Relaxed structures from a DFT study of Ru on Si's site in Si2ON2 (Cmc21)

They can include metastable forms and reference structures, such as a clean host or a free molecule. Learned potentials proposed many of the starting structures, and made any amorphous part.

A periodic cell (N32O16RuSi31, charge -3, net moment 1 μB), relaxed in HSE06:
80
Lattice="8.8846 -5.5009 0 -8.8846 -5.5009 0 0 -5.5009 -9.712" pbc="T T T"
Si 7.506 -10.162 -9.638
O -4.451 -12.623 -9.526
O 4.423 -12.546 -9.548
O -0.006 -9.865 -9.507
N -2.488 -14.429 -8.978
N -1.967 -11.678 -8.974
N 1.918 -11.71 -8.982
N 6.922 -11.713 -9.019
N 2.537 -9 -8.992
N -2.518 -8.928 -8.989
N 2.553 -14.418 -8.94
N 1.889 -6.342 -8.917
O 8.497 -10.193 -8.147
Si -1.335 -6.1 -7.409
Si 1.578 -11.862 -7.306
Si -1.582 -11.809 -7.303
Si -5.981 -9.095 -7.334
Si 2.878 -9.092 -7.311
Si 6.03 -9.077 -7.303
Si -2.824 -8.986 -7.29
Si 1.587 -6.357 -7.289
O -0.009 -12.131 -7.062
O 4.449 -9.375 -7.083
O -4.39 -9.328 -7
O 0.064 -6.762 -6.831
N -1.929 -10.292 -6.557
N 1.972 -10.349 -6.552
N -2.393 -7.494 -6.584
N -2.494 -13.053 -6.539
N 2.475 -13.1 -6.533
N -6.827 -10.368 -6.515
N 2.536 -7.603 -6.53
N 6.777 -10.345 -6.442
Si -1.553 -10.154 -4.882
Si 1.609 -10.201 -4.87
Si -5.998 -7.452 -4.888
Si -2.822 -7.397 -4.941
Si 2.889 -7.443 -4.878
Si 6.028 -7.41 -4.866
Si -1.592 -4.674 -4.857
Si 1.592 -4.699 -4.891
O 0.029 -9.873 -4.654
O -4.418 -7.134 -4.674
O 0.006 -4.38 -4.671
O 4.457 -7.093 -4.614
N 1.956 -11.728 -4.151
N -1.958 -11.655 -4.125
N -6.394 -8.95 -4.112
N -2.454 -8.901 -4.127
N 2.54 -8.948 -4.145
N 6.414 -8.906 -4.091
N -1.961 -6.167 -4.082
N 1.958 -6.203 -4.11
Si -7.338 -6.33 -2.462
Si -2.843 -9.089 -2.448
Si 2.827 -9.107 -2.442
Si -1.58 -6.326 -2.43
Si 1.588 -6.343 -2.441
Si 7.295 -6.309 -2.435
Si -2.893 -3.569 -2.436
Si 2.866 -3.57 -2.443
O -0.029 -12.243 -2.304
O -4.437 -9.368 -2.243
O 4.425 -9.413 -2.216
O 0.001 -6.618 -2.202
N 1.839 -10.307 -1.864
N -1.974 -10.329 -1.685
N -6.413 -7.581 -1.689
N -2.483 -7.574 -1.684
N 2.495 -7.578 -1.698
N 6.364 -7.569 -1.7
N -1.965 -4.816 -1.68
N 1.958 -4.831 -1.691
Ru 0.941 -10.16 -0.044
Si 2.857 -7.485 0
Si -2.878 -7.449 -0.014
Si -1.593 -4.664 -0.01
Si 1.577 -4.702 -0.016
Si -2.897 -1.901 -0.023
Si 2.837 -1.932 0

A periodic cell (N32O16RuSi31, charge +2, net moment 2 μB), relaxed in DD-RSH-CAM:
80
Lattice="8.8846 -5.5009 0 -8.8846 -5.5009 0 0 -5.5009 -9.712" pbc="T T T"
Si -1.571 -10.202 -9.705
Si 7.119 -10.173 -9.71
O -0.177 -15.225 -9.469
O 4.475 -12.672 -9.539
O -4.478 -12.595 -9.529
O 0.003 -9.933 -9.49
N -2.598 -14.42 -8.937
N 2.574 -14.406 -8.906
N -6.899 -11.685 -8.943
N -1.986 -11.686 -8.935
N 1.988 -11.686 -8.944
N 6.892 -11.674 -8.942
N -2.445 -8.936 -8.938
N 2.459 -8.936 -8.947
Si -1.566 -11.834 -7.276
Si 1.571 -11.832 -7.278
Si -2.81 -9.08 -7.27
Si 2.853 -9.084 -7.273
Si 5.98 -9.059 -7.252
Si -1.599 -6.307 -7.277
Si -5.942 -9.081 -7.182
Si 1.561 -6.322 -7.21
O 0.009 -12.137 -7.093
O -0.005 -6.558 -7.129
O -4.39 -9.371 -7.05
O 4.412 -9.34 -7.023
N -2.472 -13.072 -6.509
N 2.491 -13.078 -6.52
N -6.892 -10.327 -6.512
N -1.929 -10.332 -6.509
N 1.954 -10.333 -6.523
N 6.89 -10.32 -6.521
N -2.447 -7.579 -6.513
N 2.459 -7.577 -6.52
Si 1.568 -10.181 -4.863
Si -5.994 -7.437 -4.854
Si -2.854 -7.43 -4.852
Si 2.888 -7.421 -4.862
Si -1.583 -4.684 -4.859
Si -1.561 -10.181 -4.843
Si 6.031 -7.428 -4.846
Si 1.562 -4.683 -4.84
O -0.004 -4.423 -4.666
O 0.012 -9.91 -4.601
O -4.433 -7.169 -4.641
O 4.452 -7.162 -4.632
N -1.963 -11.676 -4.081
N 1.978 -11.687 -4.104
N -6.429 -8.927 -4.098
N -2.461 -8.926 -4.091
N 2.485 -8.929 -4.109
N 6.439 -8.921 -4.088
N -1.979 -6.172 -4.088
N 1.978 -6.183 -4.093
Si 2.963 -9.017 -2.49
Si -7.331 -6.411 -2.486
Si -2.891 -9.054 -2.442
Si -1.584 -6.331 -2.428
Si 1.545 -6.338 -2.441
Si 7.287 -6.303 -2.421
Si -2.806 -3.574 -2.429
Si 2.858 -3.614 -2.448
O 0 -11.97 -2.161
O -4.461 -9.327 -2.221
O 4.49 -9.318 -2.206
O -0.011 -6.628 -2.222
N 2.107 -10.382 -1.717
N -2.05 -10.33 -1.659
N -6.465 -7.621 -1.672
N -2.485 -7.575 -1.657
N 2.435 -7.616 -1.652
N 6.471 -7.592 -1.653
N 1.978 -4.861 -1.662
N -1.959 -4.839 -1.655
Si -2.893 -7.408 -0.001
Si 2.916 -7.353 -0.033
Si 1.561 -4.697 -0.005
Ru -7.358 -4.608 -0.035
Si -2.827 -1.957 -0.002
Si 2.891 -2.005 -0.045

A periodic cell (N32O16RuSi31, charge +1, net moment 1 μB), relaxed in DD-RSH-CAM:
80
Lattice="8.8846 -5.5009 0 -8.8846 -5.5009 0 0 -5.5009 -9.712" pbc="T T T"
Si -1.572 -10.208 -9.705
Si 1.574 -10.201 -9.708
Ru -7.406 -10.093 -9.669
O -0.222 -15.128 -9.518
O -4.468 -12.598 -9.547
O 4.501 -12.601 -9.545
O 0.004 -9.944 -9.489
N 2.64 -14.39 -8.908
N -6.91 -11.729 -8.935
N -1.985 -11.697 -8.939
N 2 -11.689 -8.94
N 6.93 -11.682 -8.947
N -2.455 -8.941 -8.938
N 2.473 -8.942 -8.942
N 6.252 -8.936 -8.939
Si -1.568 -11.842 -7.28
Si 1.576 -11.838 -7.279
Si -2.823 -9.082 -7.268
Si 2.845 -9.086 -7.267
Si 5.967 -9.069 -7.255
Si -1.587 -6.311 -7.275
Si -5.951 -9.071 -7.208
Si 1.565 -6.337 -7.241
O 0.007 -12.138 -7.096
O -0.007 -6.559 -7.073
O -4.394 -9.362 -7.01
O 4.405 -9.345 -6.998
N -2.474 -13.082 -6.512
N 2.484 -13.078 -6.505
N -6.895 -10.33 -6.526
N -1.935 -10.339 -6.515
N 1.949 -10.339 -6.516
N 6.881 -10.327 -6.52
N -2.45 -7.581 -6.515
N 2.449 -7.589 -6.509
Si 1.569 -10.19 -4.851
Si -2.861 -7.439 -4.854
Si 2.874 -7.436 -4.852
Si -1.586 -4.691 -4.858
Si 1.565 -4.69 -4.854
Si -1.567 -10.193 -4.847
Si -6.007 -7.439 -4.844
Si 6.021 -7.44 -4.849
O -0.006 -4.433 -4.673
O 0.004 -9.924 -4.611
O -4.437 -7.18 -4.637
O 4.445 -7.174 -4.641
N -1.974 -11.687 -4.087
N 1.978 -11.688 -4.092
N -6.439 -8.933 -4.094
N -2.463 -8.936 -4.095
N 2.471 -8.933 -4.094
N 6.429 -8.934 -4.087
N -1.982 -6.182 -4.088
N 1.981 -6.182 -4.09
Si 2.913 -9.05 -2.452
Si -7.324 -6.376 -2.452
Si -2.895 -9.07 -2.445
Si -1.578 -6.342 -2.427
Si 1.563 -6.338 -2.431
Si 7.288 -6.322 -2.425
Si -2.835 -3.589 -2.426
Si 2.845 -3.6 -2.439
O -0.01 -12.016 -2.187
O -4.468 -9.325 -2.235
O 4.466 -9.335 -2.211
O -0.003 -6.621 -2.228
N -2.069 -10.354 -1.663
N 2.035 -10.367 -1.704
N -6.461 -7.615 -1.665
N -2.471 -7.594 -1.66
N 2.46 -7.598 -1.65
N 6.464 -7.609 -1.657
N -1.97 -4.851 -1.654
N 1.975 -4.854 -1.657
Si -2.898 -7.421 -0.006
Si 2.941 -7.375 -0.019
Si 7.124 -4.668 -0.003
Si -2.821 -1.951 -0.003
Si 2.88 -1.977 -0.026

A periodic cell (N32O16RuSi31), relaxed in DD-RSH-CAM:
80
Lattice="8.8846 -5.5009 0 -8.8846 -5.5009 0 0 -5.5009 -9.712" pbc="T T T"
Si -1.573 -10.208 -9.708
Si 1.584 -10.217 -9.71
Si 7.12 -10.148 -9.7
O -4.504 -12.585 -9.57
O 4.5 -12.597 -9.572
O 0.006 -9.964 -9.494
O -0.279 -15.082 -9.433
N 2.658 -14.401 -8.911
N -2.007 -11.696 -8.945
N 2 -11.703 -8.947
N 6.919 -11.674 -8.942
N 2.484 -8.965 -8.949
N -2.447 -8.934 -8.94
N 6.188 -8.935 -8.946
N 1.917 -6.264 -8.938
Si 1.581 -11.86 -7.289
Si -1.569 -11.843 -7.29
Si -2.818 -9.078 -7.269
Si 2.833 -9.093 -7.273
Si 5.947 -9.065 -7.257
Si -1.578 -6.301 -7.276
Si 1.571 -6.339 -7.278
Si -5.942 -9.096 -7.242
O 0.003 -12.146 -7.112
O -4.378 -9.362 -6.991
O 4.393 -9.344 -6.971
O -0.01 -6.54 -7.032
N -2.477 -13.077 -6.517
N 2.484 -13.101 -6.517
N -6.867 -10.351 -6.525
N 1.948 -10.358 -6.526
N -1.922 -10.336 -6.521
N 6.869 -10.318 -6.522
N -2.444 -7.576 -6.517
N 2.43 -7.605 -6.511
Si -1.554 -10.19 -4.851
Si 1.585 -10.209 -4.857
Si -6.012 -7.465 -4.859
Si 2.872 -7.455 -4.865
Si -2.86 -7.439 -4.859
Si 6.024 -7.432 -4.852
Si -1.578 -4.687 -4.867
Si 1.58 -4.714 -4.868
O 4.446 -7.175 -4.657
O 0.004 -4.451 -4.688
O 0.016 -9.931 -4.619
O -4.438 -7.201 -4.646
N -1.976 -11.677 -4.085
N 1.976 -11.717 -4.117
N -6.433 -8.957 -4.1
N 2.494 -8.953 -4.112
N -2.446 -8.929 -4.095
N 6.455 -8.919 -4.091
N -1.993 -6.173 -4.09
N 1.982 -6.204 -4.091
Si 2.915 -9.086 -2.457
Si -7.291 -6.361 -2.456
Si -2.894 -9.07 -2.446
Si 1.568 -6.362 -2.432
Si -1.584 -6.34 -2.429
Si 7.31 -6.309 -2.422
Si -2.818 -3.571 -2.431
Si 2.84 -3.611 -2.44
O -4.466 -9.34 -2.255
O 0.007 -12.005 -2.209
O 4.49 -9.292 -2.237
O -0.009 -6.626 -2.239
N 2.098 -10.398 -1.753
N -2.06 -10.345 -1.658
N -6.478 -7.642 -1.672
N -2.488 -7.587 -1.663
N 2.451 -7.622 -1.655
N 6.492 -7.6 -1.654
N 1.977 -4.875 -1.662
N -1.964 -4.844 -1.659
Ru 1.425 -10.063 -0.002
Si -2.942 -7.416 -0.01
Si 2.934 -7.411 -0.015
Si 2.824 -1.958 -0.019
Si -2.822 -1.942 -0.006

A periodic cell (N32O16RuSi31, charge -1, net moment 1 μB), relaxed in DD-RSH-CAM:
80
Lattice="8.8846 -5.5009 0 -8.8846 -5.5009 0 0 -5.5009 -9.712" pbc="T T T"
Si -2.98 -12.883 -9.705
Si -1.555 -10.185 -9.693
Si -2.843 -7.423 -9.703
O 4.468 -12.649 -9.59
O -4.536 -12.525 -9.581
Si 7.13 -10.091 -9.603
O 0.029 -9.964 -9.499
O -0.352 -15.066 -9.091
N 1.987 -11.739 -8.972
N 2.53 -9.003 -8.973
N 1.833 -6.335 -8.965
N 2.586 -14.447 -8.945
N -2.02 -11.669 -8.933
N 6.846 -11.647 -8.91
N -2.422 -8.91 -8.927
N 6.093 -8.902 -8.932
Si 1.58 -11.888 -7.313
Si -1.574 -11.82 -7.281
Si -5.981 -9.127 -7.314
Si -2.839 -9.062 -7.264
Si 2.827 -9.102 -7.287
Si 1.534 -6.351 -7.316
Si -1.603 -6.28 -7.263
Si 5.925 -9.034 -7.237
O -0.005 -12.121 -7.107
O -4.399 -9.358 -7.036
O -0.044 -6.539 -7.003
O 4.38 -9.32 -6.919
N 1.958 -10.384 -6.554
N 2.471 -13.137 -6.542
N -2.476 -13.049 -6.499
N -6.859 -10.388 -6.538
N -1.937 -10.315 -6.501
N 6.843 -10.296 -6.502
N -2.464 -7.563 -6.499
N 2.4 -7.619 -6.533
Si 1.606 -10.237 -4.881
Si -6.019 -7.507 -4.892
Si 2.876 -7.476 -4.896
Si -1.571 -4.665 -4.862
Si 1.594 -4.749 -4.891
Si -1.54 -10.163 -4.838
Si -2.865 -7.423 -4.842
Si 6.038 -7.396 -4.831
O 4.451 -7.163 -4.67
O 0.017 -4.467 -4.694
O 0.038 -9.922 -4.64
O -4.448 -7.219 -4.646
N 1.947 -11.77 -4.173
N 2.539 -8.985 -4.154
N -6.406 -9.001 -4.118
N -2.411 -8.897 -4.064
N 6.51 -8.873 -4.077
N 1.975 -6.24 -4.108
N -2.015 -6.141 -4.075
N -1.972 -11.635 -4.046
Si 2.96 -9.119 -2.489
Si -7.229 -6.365 -2.486
Si 2.863 -3.641 -2.453
Si -2.864 -9.052 -2.412
Si 1.575 -6.394 -2.447
Si -1.586 -6.315 -2.418
Si 7.355 -6.257 -2.38
Si -2.768 -3.523 -2.421
O -4.435 -9.368 -2.259
O 4.547 -9.222 -2.267
O -0.014 -6.625 -2.25
O 0.055 -11.959 -2.189
N 2.252 -10.463 -1.833
N -6.469 -7.682 -1.695
N 2.44 -7.663 -1.687
N 1.997 -4.908 -1.68
N -1.985 -10.285 -1.6
N 6.528 -7.554 -1.629
N -2.504 -7.549 -1.645
N -1.936 -4.811 -1.649
Ru 1.311 -10.14 -0.121
Si 2.895 -7.495 -0.025
Si 1.609 -4.744 -0.012
Si 2.8 -1.961 -0.029

A periodic cell (N32O16RuSi31, charge -2), relaxed in DD-RSH-CAM with forces of up to 0.20 eV/Å left:
80
Lattice="8.8846 -5.5009 0 -8.8846 -5.5009 0 0 -5.5009 -9.712" pbc="T T T"
Si -2.999 -12.869 -9.684
O 4.448 -12.679 -9.676
Si -1.558 -10.167 -9.678
Si -2.852 -7.406 -9.698
O -4.555 -12.536 -9.572
Si 7.181 -10.07 -9.53
O 0.033 -9.972 -9.5
N 2.531 -14.488 -8.975
N 1.989 -11.759 -8.986
N 2.544 -9.028 -8.984
N 1.774 -6.381 -8.981
O -0.351 -15.169 -8.874
N -2.037 -11.645 -8.919
N 6.774 -11.627 -8.874
N -2.426 -8.893 -8.911
N 6.109 -8.873 -8.908
Si -6.024 -9.148 -7.367
Si 1.494 -6.343 -7.357
Si 1.589 -11.896 -7.326
Si -1.573 -11.801 -7.272
Si -2.868 -9.053 -7.252
Si 2.825 -9.092 -7.297
Si 5.931 -9.009 -7.219
Si -1.625 -6.263 -7.249
O -0.004 -12.09 -7.111
O -4.427 -9.361 -7.047
O -0.076 -6.551 -6.975
O 4.381 -9.284 -6.914
N 2.461 -13.152 -6.553
N 1.974 -10.392 -6.564
N -2.454 -13.03 -6.475
N -6.88 -10.398 -6.546
N -1.949 -10.3 -6.482
N 6.81 -10.289 -6.47
N -2.488 -7.556 -6.48
N 2.389 -7.609 -6.549
Si 1.63 -10.24 -4.887
Si -6.038 -7.525 -4.905
Si 2.893 -7.471 -4.923
Si 1.594 -4.767 -4.904
Si -1.571 -4.659 -4.851
Si -1.519 -10.135 -4.824
Si -2.882 -7.418 -4.824
Si 6.067 -7.363 -4.807
O 0.061 -9.881 -4.651
O 4.473 -7.129 -4.684
O 0.018 -4.49 -4.68
O -4.468 -7.229 -4.633
N 1.913 -11.794 -4.194
N 2.586 -8.987 -4.186
N -6.406 -9.021 -4.126
N 6.566 -8.835 -4.065
N 1.979 -6.254 -4.117
N -2.043 -6.125 -4.058
N -1.924 -11.608 -4.009
N -2.401 -8.883 -4.035
Si 3.025 -9.107 -2.514
Si 1.568 -6.409 -2.459
Si -7.134 -6.322 -2.473
Si 2.86 -3.652 -2.457
Si -2.86 -9.038 -2.377
Si -1.603 -6.295 -2.406
Si -2.699 -3.457 -2.409
O -4.431 -9.369 -2.259
O 4.614 -9.009 -2.301
O -0.03 -6.608 -2.265
Si 7.425 -6.19 -2.331
O 0.139 -11.751 -2.113
N -6.351 -5.02 -1.89
N -6.487 -7.71 -1.698
N 2.397 -7.69 -1.707
N 1.996 -4.923 -1.689
N -2.516 -7.523 -1.625
N 6.653 -7.524 -1.589
N -1.942 -4.789 -1.635
N -1.964 -10.24 -1.547
Ru 1.235 -10.213 -0.31
Si 2.863 -7.56 -0.038
Si 1.619 -4.761 -0.017
Si 2.77 -1.959 -0.025

A periodic cell (N32O16RuSi31, charge -3, net moment 1 μB), relaxed in DD-RSH-CAM:
80
Lattice="8.8846 -5.5009 0 -8.8846 -5.5009 0 0 -5.5009 -9.712" pbc="T T T"
Si -2.896 -12.956 -9.71
O 4.427 -12.631 -9.603
Si 7.512 -10.219 -9.582
O -4.48 -12.682 -9.536
O -0.008 -9.935 -9.542
N -2.442 -14.418 -8.961
N -2.011 -11.671 -8.954
N 1.959 -11.694 -8.977
N 6.869 -11.723 -8.974
N 2.501 -8.99 -8.984
N -2.485 -8.929 -8.965
N 2.486 -14.387 -8.926
N 1.801 -6.358 -8.944
O 8.482 -10.245 -8.148
Si -1.347 -6.101 -7.384
Si -1.584 -11.797 -7.296
Si 1.589 -11.848 -7.311
Si -6.01 -9.08 -7.343
Si 2.881 -9.075 -7.316
Si 6.046 -9.063 -7.296
Si -2.84 -8.985 -7.277
Si 1.553 -6.339 -7.3
O -0.003 -12.051 -7.107
O 4.459 -9.295 -7.125
O -4.413 -9.277 -7.049
O 0.051 -6.743 -6.813
N -2.385 -7.511 -6.556
N -2.448 -13.057 -6.516
N 2.446 -13.099 -6.521
N -6.833 -10.364 -6.518
N -1.972 -10.301 -6.533
N 2.013 -10.35 -6.55
N 2.509 -7.593 -6.542
N 6.769 -10.335 -6.43
Si -1.556 -10.16 -4.872
Si 1.618 -10.207 -4.88
Si -5.996 -7.463 -4.891
Si -2.819 -7.411 -4.922
Si 2.885 -7.449 -4.895
Si 6.04 -7.41 -4.857
Si 1.592 -4.707 -4.894
Si -1.59 -4.679 -4.85
O 0.033 -9.943 -4.691
O -4.415 -7.205 -4.691
O 4.46 -7.16 -4.66
O 0.007 -4.438 -4.689
N 1.997 -11.719 -4.153
N -1.993 -11.639 -4.097
N -6.411 -8.952 -4.109
N -2.41 -8.894 -4.093
N 2.508 -8.938 -4.143
N 6.459 -8.891 -4.077
N -1.999 -6.156 -4.065
N 1.989 -6.198 -4.108
Si 2.846 -9.093 -2.451
Si -7.308 -6.322 -2.478
Si -2.826 -9.082 -2.423
Si -1.59 -6.314 -2.423
Si 1.586 -6.335 -2.449
Si 7.316 -6.291 -2.422
Si 2.876 -3.574 -2.447
Si -2.864 -3.546 -2.431
O -0.004 -12.168 -2.346
O -4.424 -9.328 -2.267
O 4.448 -9.313 -2.259
O -0.004 -6.562 -2.238
N 1.934 -10.332 -1.849
N -1.954 -10.319 -1.651
N -6.431 -7.596 -1.694
N -2.466 -7.569 -1.659
N 2.45 -7.587 -1.692
N 6.427 -7.568 -1.676
N -1.994 -4.819 -1.662
N 1.987 -4.839 -1.687
Ru 0.933 -10.203 -0.103
Si 2.851 -7.492 -0.003
Si -1.598 -4.676 0
Si 1.58 -4.707 -0.019
Si -2.889 -1.922 -0.015
Si 2.797 -1.936 -0.007

A periodic cell (N32O16RuSi31, charge -4, net moment 2 μB), relaxed in DD-RSH-CAM:
80
Lattice="8.8846 -5.5009 0 -8.8846 -5.5009 0 0 -5.5009 -9.712" pbc="T T T"
Si 2.879 -12.991 -9.707
Si 2.821 -7.441 -9.706
O -4.456 -12.698 -9.586
O 4.449 -12.586 -9.609
Si 7.545 -10.153 -9.644
O -0.009 -9.942 -9.539
N -2.489 -14.43 -8.963
N -2.006 -11.679 -8.963
N 1.965 -11.7 -8.968
N 6.907 -11.7 -9
N 2.507 -9.004 -8.974
N -2.485 -8.925 -8.972
N 2.577 -14.386 -8.914
N 1.946 -6.344 -8.891
O 8.47 -10.2 -8.092
Si -1.297 -6.038 -7.425
Si 1.59 -11.857 -7.305
Si -1.583 -11.812 -7.305
Si -5.978 -9.084 -7.33
Si 2.871 -9.078 -7.301
Si 6.032 -9.081 -7.306
Si -2.821 -8.979 -7.279
Si 1.598 -6.337 -7.297
O -0.003 -12.07 -7.107
O 4.446 -9.305 -7.099
O -4.386 -9.28 -7.004
O 0.078 -6.733 -6.842
N -2.367 -7.511 -6.565
N -2.457 -13.069 -6.528
N 2.447 -13.103 -6.512
N -6.804 -10.363 -6.497
N 2.001 -10.356 -6.537
N -1.956 -10.309 -6.55
N 2.506 -7.608 -6.51
N 6.737 -10.351 -6.422
Si -1.561 -10.17 -4.883
Si 1.612 -10.207 -4.862
Si -6.007 -7.459 -4.881
Si 2.885 -7.454 -4.876
Si -2.823 -7.416 -4.944
Si 6.038 -7.428 -4.868
Si -1.603 -4.695 -4.856
Si 1.588 -4.709 -4.889
O 0.025 -9.939 -4.688
O -4.421 -7.202 -4.698
O 4.463 -7.165 -4.651
O -0.004 -4.454 -4.698
N -1.987 -11.66 -4.127
N 1.988 -11.72 -4.139
N -6.442 -8.94 -4.1
N -2.434 -8.906 -4.121
N 2.508 -8.939 -4.131
N 6.448 -8.908 -4.078
N -2.001 -6.171 -4.067
N 1.996 -6.193 -4.097
Si -2.858 -9.092 -2.452
Si -7.339 -6.302 -2.454
O -0.034 -12.168 -2.358
Si 2.827 -9.099 -2.433
Si -1.586 -6.329 -2.427
Si 1.595 -6.335 -2.437
Si 7.284 -6.296 -2.437
Si -2.877 -3.562 -2.43
Si 2.841 -3.552 -2.439
O -4.461 -9.28 -2.293
O 4.435 -9.337 -2.256
O 0.002 -6.552 -2.248
N 1.882 -10.307 -1.863
N -2.071 -10.36 -1.698
N -6.467 -7.587 -1.675
N -2.453 -7.59 -1.677
N 2.478 -7.572 -1.689
N 6.423 -7.59 -1.685
N -1.998 -4.834 -1.665
N 1.98 -4.835 -1.677
Ru 0.893 -10.142 -0.052
Si -2.881 -7.474 -0.014
Si -1.602 -4.679 -0.003
Si 1.583 -4.713 -0.008
Si -2.867 -1.896 -0.017

A periodic cell (N32O16RuSi31, charge +4), relaxed in DD-RSH-CAM:
80
Lattice="8.8846 -5.5009 0 -8.8846 -5.5009 0 0 -5.5009 -9.712" pbc="T T T"
Si 1.495 -10.152 -9.599
O -0.039 -9.848 -9.597
O -4.512 -12.529 -9.479
O -0.206 -14.984 -9.415
N -2.634 -14.371 -8.957
N -2.008 -11.62 -8.968
N 6.92 -11.602 -8.976
N -2.499 -8.855 -8.996
N 1.983 -11.657 -8.906
N 2.412 -8.874 -8.883
N -6.507 -10.175 -8.774
N -6.717 -11.393 -8.732
Si 1.574 -11.908 -7.255
Si -1.58 -11.784 -7.306
Si -2.84 -9.04 -7.324
Si 6 -9.023 -7.261
Si -1.604 -6.276 -7.308
O -4.439 -9.414 -7.198
Si 2.878 -9.134 -7.217
O -0.001 -6.613 -7.214
O -0.004 -12.115 -7.145
Si -5.999 -9.289 -7.073
O 4.44 -9.356 -7.034
Si 1.544 -6.394 -7.042
N -1.929 -10.27 -6.552
N -2.502 -7.535 -6.561
N -2.49 -13.018 -6.539
N 2.011 -10.424 -6.504
N 6.951 -10.275 -6.545
N -6.487 -7.751 -6.54
N 2.458 -7.649 -6.454
N 1.996 -4.962 -6.289
Si 1.597 -10.243 -4.852
Si -1.526 -10.133 -4.883
Si -2.894 -7.425 -4.889
Si 6.053 -7.366 -4.868
Si -1.608 -4.665 -4.863
Si -6.048 -7.542 -4.846
Si 2.939 -7.466 -4.822
O -4.487 -7.279 -4.688
Si 1.521 -4.769 -4.683
O 0.054 -9.876 -4.635
O 4.471 -7.088 -4.613
O -0.032 -4.504 -4.531
N 1.967 -11.771 -4.109
N -1.916 -11.626 -4.116
N 2.574 -8.992 -4.143
N -2.435 -8.891 -4.112
N 6.444 -8.87 -4.129
N -2.069 -6.144 -4.11
N -6.443 -9.022 -3.99
N 1.951 -6.299 -3.991
Si 3.021 -9.148 -2.548
Si -2.843 -9.034 -2.463
Si -7.29 -6.424 -2.458
Si -1.697 -6.287 -2.452
Si 7.364 -6.252 -2.461
Si -2.771 -3.489 -2.47
Si 1.418 -6.511 -2.422
Si 2.941 -3.701 -2.383
O 0.045 -11.994 -2.154
O -4.395 -9.41 -2.176
O 4.536 -9.187 -2.192
O -0.117 -6.62 -2.17
N 2.132 -10.396 -1.806
N -1.936 -10.262 -1.686
N -2.566 -7.532 -1.669
N 6.525 -7.522 -1.702
N -1.992 -4.788 -1.695
N -6.487 -7.724 -1.629
N 2.289 -7.807 -1.526
N 2.24 -5.162 -1.466
Ru 1.361 -9.401 -0.439
Si 3.018 -6.614 -0.436
Si -2.799 -1.861 -0.075
Si -2.917 -7.356 -0.002
O 4.488 -6.942 -0.047
Si -1.634 -4.636 -0.039
Si 7.129 -4.59 -0.015
Si 2.915 -2.02 -0.048

A periodic cell (N32O16RuSi31, charge -2, net moment 2 μB), relaxed in DD-RSH-CAM:
80
Lattice="8.8846 -5.5009 0 -8.8846 -5.5009 0 0 -5.5009 -9.712" pbc="T T T"
Si -3 -12.883 -9.695
O 4.487 -12.53 -9.663
Si -1.564 -10.178 -9.685
Si -2.848 -7.406 -9.704
O -4.548 -12.509 -9.57
Si 7.154 -10.089 -9.567
O 0.022 -9.948 -9.492
N 1.98 -11.73 -8.974
N 2.563 -9.026 -8.981
N 1.754 -6.423 -8.968
O -0.392 -15.064 -8.938
N -2.018 -11.671 -8.929
N 6.855 -11.656 -8.894
N -6.168 -8.889 -8.936
N -2.458 -8.91 -8.923
N 6.061 -8.91 -8.937
Si 1.593 -11.882 -7.312
Si -1.561 -11.822 -7.279
Si -5.951 -9.101 -7.332
Si 2.827 -9.089 -7.289
Si -1.589 -6.27 -7.255
Si 1.53 -6.336 -7.343
Si -2.84 -9.059 -7.247
Si 5.919 -9.034 -7.237
O 0.005 -12.123 -7.101
O -0.041 -6.52 -6.951
O -4.382 -9.365 -6.946
O 4.378 -9.314 -6.892
N -6.852 -10.367 -6.557
N 1.951 -10.368 -6.553
N 2.487 -13.119 -6.532
N -2.469 -13.049 -6.499
N -1.913 -10.311 -6.502
N 6.827 -10.297 -6.488
N -2.449 -7.562 -6.488
N 2.409 -7.602 -6.538
Si 1.623 -10.233 -4.87
Si -6.008 -7.498 -4.889
Si 2.877 -7.458 -4.906
Si -1.565 -4.66 -4.858
Si 1.603 -4.734 -4.913
Si -1.525 -10.163 -4.833
Si -2.854 -7.422 -4.834
Si 6.037 -7.389 -4.831
O 4.454 -7.143 -4.673
O 0.022 -4.446 -4.696
O 0.05 -9.92 -4.626
O -4.434 -7.213 -4.632
N 1.965 -11.766 -4.177
N 2.551 -8.963 -4.166
N -6.393 -8.996 -4.121
N -2.394 -8.896 -4.054
N 6.509 -8.868 -4.073
N 1.973 -6.222 -4.116
N -2 -6.14 -4.064
N -1.98 -11.628 -4.044
Si 2.955 -9.096 -2.488
Si 1.585 -6.376 -2.45
Si -7.223 -6.348 -2.478
Si 2.874 -3.628 -2.452
Si -2.848 -9.062 -2.399
Si -1.58 -6.314 -2.405
Si 7.375 -6.262 -2.379
Si -2.767 -3.515 -2.414
O 0.056 -12.041 -2.278
O -4.42 -9.382 -2.259
O 4.55 -9.209 -2.268
O -0.007 -6.616 -2.244
N 2.231 -10.433 -1.879
N -6.44 -7.668 -1.699
N 2.473 -7.621 -1.704
N 1.985 -4.883 -1.684
N -1.947 -10.282 -1.578
N -2.5 -7.553 -1.635
N 6.549 -7.556 -1.624
N -1.94 -4.811 -1.643
Ru 1.227 -10.115 -0.171
Si 2.924 -7.475 -0.024
Si 1.609 -4.738 -0.009
Si 2.777 -1.956 -0.017
